NbV3 (P4/nmm)

NbV3 was modelled from TiV3 (P4/nmm) by replacing Ti by Hf, then replacing Hf by Nb.

Method
Structure relaxed by PBEsol in our DFT code. Relaxed separately: the hybrid HSE06 (our DFT code), the hybrid HISS+SOC (our DFT code) and the machine-learned potential SevenNet-l3i5.

Computing times, on virtual CPUs of a shared AMD EPYC server
Method | k-points | One run
PBEsol (our DFT code) | 11×11×3 | 18 s on 1 CPU
r2SCAN (our DFT code) | 11×11×3 | 27 s on 1 CPU
MS1 (VASP) | 11×11×3 | not given
HSE06 (our DFT code) | 9×9×3 | 58 s on 4 CPUs
HISS+SOC (our DFT code) | 9×9×3 | 2.1 min on 16 CPUs
RPA@r2SCAN (VASP) | n/a | not given
SevenNet-l3i5 | n/a | under 1 s on 1 CPU
One run is the wall time to compute the 8-atom cell from scratch, at fixed geometry with those k-points, plus any analysis of its bands, orbitals and charges, which differs between methods. The RPA's time for a cell covers about twenty starts of its program, on the primitive cell and several k-meshes, which count as one run.

PBEsol: This metal's shear constants change too much with the k-mesh or smearing to give. HSE06 tends to make a metal's bands too wide and its moments too large, so a GGA is often nearer to measurement. HISS+SOC tends to make a metal's bands too wide and its moments too large, so a GGA is often nearer to measurement. HISS is a doubly range-separated hybrid on PBE, with exact exchange only at middle range. The density of states is a broadened average over interpolated bands, and can be 20% or more from the value at the Fermi level itself. A review of the runs doubts the density of states from HISS+SOC (our DFT code), as the k-mesh, or the interpolation on it, may be too coarse.

Structure
The crystal is tetragonal (P4/nmm). Its primitive cell in JSON:
{"lattice_angstrom": [[3.0441, 0.0, 0.0], [0.0, 3.0441, 0.0], [0.0, 0.0, 12.1941]], "species": ["Nb", "Nb", "V", "V", "V", "V", "V", "V"], "fractional": [[0.5, 0.0, 0.0745], [0.0, 0.5, 0.9255], [0.5, 0.0, 0.323], [0.0, 0.5, 0.677], [0.5, 0.0, 0.5579], [0.0, 0.5, 0.4421], [0.5, 0.0, 0.7941], [0.0, 0.5, 0.2059]]}

Stability
At 0 K, PBEsol finds no imaginary vibration at the zone centre, though HSE06 finds it unstable, with imaginary vibration at the zone centre (down to 58i cm⁻¹). In PBEsol it is unstable against its elements. The RPA's numerical error is about 5 meV per atom in a crystal with a clear gap and 15 in one without, or at times three times that, so it doesn't resolve smaller differences. In RPA@r2SCAN (VASP), at the PBEsol geometry and so with some strain energy, this crystal's formation energy from the elements is 0.046 eV/atom.

Properties
Property | PBEsol | HSE06 | HISS+SOC | SevenNet-l3i5
Formation energy (eV/atom) | 0.038 | 0.032 | n/a | 0.043
Volume per atom (Å³) | 14.12 | 14.27 | 14.38 | 14.43
Bulk modulus (GPa) | 191 | n/a | n/a | n/a
Density of states at E_F (states/eV per atom) | 1.53 | 1.02 | 0.80 | n/a
Highest phonon at Γ (cm⁻¹) | 272 | 285 | n/a | 234

It has no band gap in PBEsol, and the states at the Fermi level are mainly V d. It has none in HSE06 or HISS+SOC either.